Relaxed structures: GeBiSb3Te7

Biaxial strain was applied to GeBiSb3Te7 in the (0001) plane. Positive strain is tensile. The atoms and the rest of the lattice relaxed, so that the only stress is the imposed one.

GeBiSb3Te7 (P3m1), -2.4% biaxial strain in the (0001) plane, relaxed in rev-vdW-DF2 (VASP):
{"group": "P3m1", "cell": {"a": 4.222, "c": 24.357}, "sites": [["Bi", "1c", "2/3", "1/3", 0.916], ["Ge", "1a", 0, 0, 0.4993], ["Sb", "1b", "1/3", "2/3", 0.0865], ["Sb", "1b", "1/3", "2/3", 0.3454], ["Sb", "1c", "2/3", "1/3", 0.6531], ["Te", "1a", 0, 0, 0.0037], ["Te", "1a", 0, 0, 0.2734], ["Te", "1a", 0, 0, 0.725], ["Te", "1b", "1/3", "2/3", 0.5694], ["Te", "1b", "1/3", "2/3", 0.8405], ["Te", "1c", "2/3", "1/3", 0.1586], ["Te", "1c", "2/3", "1/3", 0.429]]}

GeBiSb3Te7 (P3m1), -3.6% biaxial strain in the (0001) plane, relaxed in rev-vdW-DF2 (VASP):
{"group": "P3m1", "cell": {"a": 4.17, "c": 24.691}, "sites": [["Bi", "1c", "2/3", "1/3", 0.9162], ["Ge", "1a", 0, 0, 0.4993], ["Sb", "1b", "1/3", "2/3", 0.0862], ["Sb", "1b", "1/3", "2/3", 0.3459], ["Sb", "1c", "2/3", "1/3", 0.6527], ["Te", "1a", 0, 0, 0.0036], ["Te", "1a", 0, 0, 0.2739], ["Te", "1a", 0, 0, 0.7246], ["Te", "1b", "1/3", "2/3", 0.5692], ["Te", "1b", "1/3", "2/3", 0.8409], ["Te", "1c", "2/3", "1/3", 0.1582], ["Te", "1c", "2/3", "1/3", 0.4293]]}
